Crystal record: Ga2P2Se3Te3 (P2/m)

This crystal was derived from Bi2Sb2Se3Te3 (P2/m; itself made from Bi2Te3 by substitution) by replacing Bi by Ga, then replacing Sb by P.

Structure relaxed by r2SCAN+D3(BJ) in a DFT program. Relaxed separately: the hybrid HSE06+D3(BJ) and rVV10.

Computing times, on virtual CPUs of a shared AMD EPYC server
Method | k-points | One run
r2SCAN+D3(BJ) | 5×8×3 | 87 s on 1 CPU
rVV10 | 5×8×3 | 61 s on 1 CPU
r2SCAN | 5×8×3 | 69 s on 1 CPU
HSE06+D3(BJ) | 5×8×3 | 1.7 min on 6 CPUs
One run is the wall time to compute the 10-atom cell from scratch, at fixed geometry with those k-points, plus any analysis of its bands, orbitals and charges, which differs between methods.

A machine-learned potential finds that this structure, once disturbed, distorts and gains at least 14 meV per atom. r2SCAN+D3(BJ): This metal's shear constants change too much with the k-mesh or smearing to give. The formation energy's elemental references include orthorhombic P. HSE06+D3(BJ): In tests on layered crystals, this functional made a layer's own lattice about 1% too small, and put the layers about 3% too close. HSE06+D3(BJ) tends to make a metal's bands too wide and its moments too large, so a GGA is often nearer to measurement. The density of states is a broadened average over interpolated bands, and can be 20% or more from the value at the Fermi level itself.

The crystal is monoclinic (P2/m). Its primitive cell in POSCAR format:
Ga2P2Se3Te3
1.0
6.5519 0 -0.0361
0 3.8366 0
-2.2364 0 9.376
Se P Te Ga
3 2 3 2
Direct
0.2931 0.5 0.321
0.5 0.5 0
0.7069 0.5 0.679
0.6021 0 0.8192
0.3979 0 0.1808
0.7826 0 0.3541
0 0 0
0.2174 0 0.6459
0.1001 0.5 0.8077
0.8999 0.5 0.1923

Formation energy (eV/atom): r2SCAN+D3(BJ) gives −0.082, HSE06+D3(BJ) gives −0.103, rVV10 gives −0.037
Volume per atom (Å³): r2SCAN+D3(BJ) gives 23.54, HSE06+D3(BJ) gives 22.01, rVV10 gives 24.90
Bulk modulus (GPa): r2SCAN+D3(BJ) gives 40
Density of states at E_F (states/eV per atom): r2SCAN+D3(BJ) gives 0.26, HSE06+D3(BJ) gives 0.20, rVV10 gives 0.34

It has no band gap in r2SCAN+D3(BJ), and the states at the Fermi level are mainly Te p and Se p. It has none in HSE06+D3(BJ) either.

At 0 K, rVV10 finds it unstable, with imaginary vibration at the zone centre (down to 160i cm⁻¹).